Relaxed structures: SnSi3

One point defect at a time was put into SnSi3: Sn vacancy; Si-on-Sn antisite. The perfect cell has 32 atoms. Its lattice was held, and the atoms relaxed.

A neutral Sn vacancy in SnSi3 (Pmmn), 32-atom cell, relaxed in r2SCAN:
{"group": "Fmm2", "cell": {"a": 16.142, "b": 16.173, "c": 11.483}, "sites": [["Si", "8b", 0.25, 0.25, 0.4591], ["Si", "8c", 0, 0.1138, 0.577], ["Si", "8c", 0, 0.1375, 0.0597], ["Si", "8c", 0, 0.2347, 0.4554], ["Si", "8d", 0.0875, 0, 0.2874], ["Si", "8d", 0.1353, 0, 0.802], ["Si", "16e", 0.1215, 0.1198, 0.1758], ["Si", "16e", 0.1256, 0.1202, 0.6873], ["Si", "16e", 0.2478, 0.1262, 0.5689], ["Sn", "4a", 0, 0, 0.9314], ["Sn", "8d", 0.2264, 0, 0.4276], ["Sn", "16e", 0.1251, 0.246, 0.3183]]}

A neutral Sn vacancy in SnSi3 (Pmmn), 32-atom cell, relaxed in PBEsol:
{"group": "Fmm2", "cell": {"a": 16.102, "b": 16.134, "c": 11.439}, "sites": [["Si", "8b", 0.25, 0.25, 0.4594], ["Si", "8c", 0, 0.1052, 0.5743], ["Si", "8c", 0, 0.1397, 0.0589], ["Si", "8c", 0, 0.2304, 0.4567], ["Si", "8d", 0.0848, 0, 0.2876], ["Si", "8d", 0.1365, 0, 0.8039], ["Si", "16e", 0.1215, 0.1194, 0.1752], ["Si", "16e", 0.1247, 0.1197, 0.6877], ["Si", "16e", 0.2472, 0.1258, 0.5693], ["Sn", "4a", 0, 0, 0.9325], ["Sn", "8d", 0.224, 0, 0.4272], ["Sn", "16e", 0.1246, 0.2457, 0.3179]]}

A neutral Si-on-Sn antisite in SnSi3 (Pmmn), 32-atom cell, relaxed in r2SCAN:
{"group": "Fmm2", "cell": {"a": 16.142, "b": 16.173, "c": 11.483}, "sites": [["Si", "4a", 0, 0, 0.4304], ["Si", "8b", 0.25, 0.25, 0.4568], ["Si", "8c", 0, 0.1204, 0.559], ["Si", "8c", 0, 0.1301, 0.069], ["Si", "8c", 0, 0.2476, 0.4557], ["Si", "8d", 0.1168, 0, 0.3028], ["Si", "8d", 0.1261, 0, 0.7938], ["Si", "16e", 0.1235, 0.1206, 0.1846], ["Si", "16e", 0.1241, 0.1199, 0.6785], ["Si", "16e", 0.2491, 0.1276, 0.0697], ["Sn", "4a", 0, 0, 0.9318], ["Sn", "8d", 0.248, 0, 0.4313], ["Sn", "16e", 0.1245, 0.2489, 0.8174]]}

A neutral Si-on-Sn antisite in SnSi3 (Pmmn), 32-atom cell, relaxed in PBEsol:
{"group": "Fmm2", "cell": {"a": 16.102, "b": 16.134, "c": 11.439}, "sites": [["Si", "4a", 0, 0, 0.4306], ["Si", "8b", 0.25, 0.25, 0.4568], ["Si", "8c", 0, 0.1202, 0.5589], ["Si", "8c", 0, 0.1301, 0.0691], ["Si", "8c", 0, 0.2475, 0.4558], ["Si", "8d", 0.1166, 0, 0.3029], ["Si", "8d", 0.126, 0, 0.7938], ["Si", "16e", 0.1235, 0.1206, 0.1846], ["Si", "16e", 0.124, 0.1199, 0.6783], ["Si", "16e", 0.2491, 0.1275, 0.0699], ["Sn", "4a", 0, 0, 0.9321], ["Sn", "8d", 0.2479, 0, 0.4313], ["Sn", "16e", 0.1245, 0.2488, 0.8172]]}
